Relaxed structures: BaAg2Bi2

Films of BaAg2Bi2 with (100) faces were cut to different thicknesses. Each has the bulk's composition, and bare surfaces. Indices refer to the conventional cell of the ordered crystal (P4/nmm). The in-plane lattice was held at the bulk's, and all atoms relaxed.

BaAg2Bi2 (P4/nmm), relaxed in PBEsol:
{"group": "P4/nmm", "origin": 2, "cell": {"a": 4.847, "c": 12.025}, "sites": [["Ag", "2a", 0.25, 0.75, 0], ["Ag", "2c", 0.25, 0.25, 0.3615], ["Ba", "2c", 0.25, 0.25, 0.7636], ["Bi", "2b", 0.25, 0.75, 0.5], ["Bi", "2c", 0.25, 0.25, 0.1308]]}

The (100) surface of BaAg2Bi2 (P4/nmm), 4.9 Å film, relaxed in r2SCAN:
10
Lattice="4.9104 0 0 0 12.2064 0 0 0 15.4728" pbc="T T F"
Bi 2.455 10.758 6.057
Bi 0 6.148 6.702
Ag 2.455 8.025 6.656
Ba 2.455 2.899 6.923
Ag 0 12.142 6.959
Ag 2.455 0.065 8.514
Ba 0 9.308 8.549
Ag 0 4.182 8.817
Bi 2.455 6.058 8.771
Bi 0 1.448 9.416

The (100) surface of BaAg2Bi2 (P4/nmm), 4.9 Å film, relaxed in PBEsol:
10
Lattice="4.8453 0 0 0 12.0323 0 0 0 15.4728" pbc="T T F"
Bi 2.423 10.605 6.065
Bi 0 6.097 6.688
Ag 2.423 7.909 6.728
Ba 2.423 2.825 6.899
Ag 0 11.972 6.957
Ag 2.423 0.06 8.516
Ba 0 9.207 8.574
Ag 0 4.123 8.745
Bi 2.423 5.935 8.784
Bi 0 1.427 9.407

The (100) surface of BaAg2Bi2 (P4/nmm), 7.4 Å film, relaxed in r2SCAN:
15
Lattice="4.9104 0 0 0 12.2064 0 0 0 17.9455" pbc="T T F"
Bi 2.455 10.653 6.233
Bi 0 6.085 6.343
Ag 2.455 7.822 6.549
Ba 2.455 3.197 6.709
Ag 0 11.881 7.189
Bi 0 1.898 8.973
Ag 0 4.761 8.973
Bi 2.455 6.188 8.973
Ba 0 8.977 8.973
Ag 2.455 11.725 8.973
Ag 0 11.881 10.757
Ba 2.455 3.197 11.236
Ag 2.455 7.822 11.396
Bi 0 6.085 11.602
Bi 2.455 10.653 11.712

The (100) surface of BaAg2Bi2 (P4/nmm), 7.4 Å film, relaxed in PBEsol:
15
Lattice="4.8453 0 0 0 12.0323 0 0 0 17.9455" pbc="T T F"
Bi 2.423 10.492 6.269
Bi 0 6 6.373
Ag 2.423 7.695 6.592
Ba 2.423 3.157 6.733
Ag 0 11.707 7.159
Bi 0 1.818 8.973
Ag 0 4.651 8.973
Bi 2.423 6.095 8.973
Ba 0 8.878 8.973
Ag 2.423 11.675 8.973
Ag 0 11.707 10.786
Ba 2.423 3.157 11.213
Ag 2.423 7.695 11.353
Bi 0 6 11.573
Bi 2.423 10.492 11.677

The (100) surface of BaAg2Bi2 (P4/nmm), 9.9 Å film, relaxed in r2SCAN:
20
Lattice="4.9104 0 0 0 12.2064 0 0 0 20.4183" pbc="T T F"
Bi 2.455 10.739 6.128
Bi 0 6.089 6.426
Ag 2.455 7.912 6.565
Ba 2.455 2.944 6.816
Ag 0 11.982 6.999
Ag 2.455 12.116 8.711
Ba 0 9.164 8.835
Ag 0 4.504 8.922
Bi 2.455 6.127 8.899
Bi 0 1.664 9.159
Bi 2.455 10.543 11.259
Bi 0 6.079 11.519
Ag 2.455 7.703 11.497
Ba 2.455 3.043 11.583
Ag 0 0.09 11.707
Ag 2.455 0.225 13.42
Ba 0 9.262 13.602
Ag 0 4.295 13.854
Bi 2.455 6.117 13.992
Bi 0 1.467 14.291

The (100) surface of BaAg2Bi2 (P4/nmm), 9.9 Å film, relaxed in PBEsol:
20
Lattice="4.8453 0 0 0 12.0323 0 0 0 20.4183" pbc="T T F"
Bi 2.423 10.525 6.162
Bi 0 5.992 6.474
Ag 2.423 7.729 6.626
Ba 2.423 2.918 6.854
Ag 0 11.798 7.004
Ag 2.423 11.952 8.683
Ag 0 4.394 8.929
Ba 0 9.035 8.854
Bi 2.423 6.024 8.965
Bi 0 1.58 9.193
Bi 2.423 10.452 11.225
Bi 0 6.009 11.454
Ag 2.423 7.638 11.489
Ba 2.423 2.997 11.564
Ag 0 0.08 11.735
Ag 2.423 0.234 13.415
Ba 0 9.115 13.564
Ag 0 4.304 13.792
Bi 2.423 6.04 13.944
Bi 0 1.507 14.256
